Crystal record: NdAu2Sn2 (I4/mmm)

This crystal was derived from NdAu2Si2 (I4/mmm) by replacing Si by Sn.

VASP relaxed the cell in PBEsol, with PBE PAW potentials (Sn_d, Nd, Au), a 500 eV cutoff, Gaussian smearing of 0.1 eV. A copy was also relaxed with the machine-learned potential MACE-MPA-0 and rSCAN (VASP).

Computing times, on virtual CPUs of a shared AMD EPYC server
Method | k-points | One run
PBEsol (VASP) | 9×9×9 | 2.7 min on 6 CPUs
rSCAN (VASP) | 9×9×9 | 3 min on 16 CPUs
MACE-MPA-0 | n/a | under 1 s on 1 CPU
One run is the wall time to compute the 5-atom cell from scratch, at fixed geometry with those k-points, plus any analysis of its bands, orbitals and charges, which differs between methods.

A machine-learned potential finds that this structure, once disturbed, distorts and gains at least 50 meV per atom. PBEsol: Without U the 4f levels lie too near the Fermi level. rSCAN: Without U the 4f levels lie too near the Fermi level. The density of states is a broadened average over interpolated bands, and can be 20% or more from the value at the Fermi level itself. The spins were started parallel, and another order may lie lower.

data_NdAu2Sn2
_symmetry_space_group_name_H-M 'I4/mmm'
_symmetry_Int_Tables_number 139
_cell_length_a 4.629
_cell_length_b 4.629
_cell_length_c 11.107
_cell_angle_alpha 90
_cell_angle_beta 90
_cell_angle_gamma 90
loop_
_atom_site_label
_atom_site_fract_x
_atom_site_fract_y
_atom_site_fract_z
Sn1 0 0 0.3764
Nd1 0 0 0
Au1 0 0.5 0.25

Property | Method and value
Formation energy (eV/atom) | PBEsol gives −0.534, MACE-MPA-0 gives −0.484, rSCAN gives −0.559
Spin moment per atom (μB) | PBEsol gives 0.71, rSCAN gives 0.70
Volume per atom (Å³) | PBEsol gives 23.80, MACE-MPA-0 gives 24.65, rSCAN gives 24.50
Density of states at E_F (states/eV per atom) | PBEsol gives 1.45, rSCAN gives 1.09

It has no band gap in PBEsol, and the states at the Fermi level are mainly Nd f.

At 0 K, MACE-MPA-0 finds it unstable, with imaginary vibration at the zone centre (down to 44i cm⁻¹).